Relaxed structures: PbSiCSn

Sheets with different numbers of (001) layers were taken from layered PbSiCSn, stacked as in the bulk. Indices refer to the conventional cell of the ordered crystal (Pmm2). Each sheet stands free in vacuum, and its atoms and in-plane lattice relaxed.

A sheet of PbSiCSn (Pmm2), 1 layer, relaxed in rev-vdW-DF2 (VASP):
4
Lattice="3.1173 0 0 0 3.4243 0 0 0 17.7898" pbc="T T F"
Pb 0 1.712 6.508
Si 0 0 8.831
C 1.559 0 9.798
Sn 1.559 1.712 11.296

A sheet of PbSiCSn (Pmm2), 2 layers, relaxed in rev-vdW-DF2 (VASP):
8
Lattice="3.1218 0 0 0 3.4198 0 0 0 26.5296" pbc="T T F"
Pb 0 1.71 6.599
Si 0 0 8.925
C 1.561 0 9.891
Sn 1.561 1.71 11.393
Pb 0 1.71 15.123
Si 0 0 17.487
C 1.561 0 18.453
Sn 1.561 1.71 19.953

A sheet of PbSiCSn (Pmm2), 3 layers, relaxed in rev-vdW-DF2 (VASP):
12
Lattice="3.1235 0 0 0 3.4196 0 0 0 35.2694" pbc="T T F"
Pb 0 1.71 6.744
Si 0 0 9.071
C 1.562 0 10.035
Sn 1.562 1.71 11.539
Pb 0 1.71 15.206
Si 0 0 17.579
C 1.562 0 18.544
Sn 1.562 1.71 20.049
Pb 0 1.71 23.718
Si 0 0 26.086
C 1.562 0 27.051
Sn 1.562 1.71 28.552
